Crystal record: Mo2CoNi2 (I4mm)

This crystal was derived from Fe2CoNi2 (Fmm2; itself made from Fe by substitution) by replacing Fe by Mo.

Structure relaxed by PBEsol in the program Quantum ESPRESSO. Also run on that structure: r2SCAN (VASP). Relaxed separately: the machine-learned potential MACE-MPA-0.

Computing times, on virtual CPUs of a shared server
Method | k-points | One run
PBEsol (Quantum ESPRESSO) | 15×15×15 | 4.7 min on 16 CPUs
r2SCAN (VASP) | 15×15×15 | not given
MACE-MPA-0 | n/a | under 1 s on 1 CPU
One run is the wall time to compute the 5-atom cell from scratch, at fixed geometry with those k-points, plus any analysis of its bands, orbitals and charges, which differs between methods.

The density of states is a broadened average over interpolated bands, and can be 20% or more from the value at the Fermi level itself. The spins were started parallel, and another order may lie lower.

The crystal is tetragonal (I4mm). Its primitive cell in extended XYZ format, in Å:
5
Lattice="1.8312 1.8312 0 -1.8312 1.8312 0 1.8312 0 9.1954" pbc="T T T"
Mo 0 1.831 8.97
Mo 0 1.831 2.071
Co 1.831 1.831 3.907
Ni 1.831 1.831 7.15
Ni 0 1.831 5.488

At 0 K, MACE-MPA-0 finds it unstable, with imaginary vibration in a supercell of 80 atoms (down to 50i cm⁻¹). In PBEsol it is unstable against its elements.

Property | Method and value
Formation energy (eV/atom) | PBEsol gives 0.074, MACE-MPA-0 gives 0.055
Spin moment per atom (μB) | PBEsol gives 0.36, r2SCAN gives 0.42
Volume per atom (Å³) | PBEsol gives 12.33, MACE-MPA-0 gives 12.76
Bulk modulus (GPa) | MACE-MPA-0 gives 207
Density of states at E_F (states/eV per atom) | PBEsol gives 1.06, r2SCAN gives 0.81

It has no band gap in PBEsol, and the states at the Fermi level are mainly Ni d and Co d. The force field EAM has no result, as it relaxes the crystal to another structure.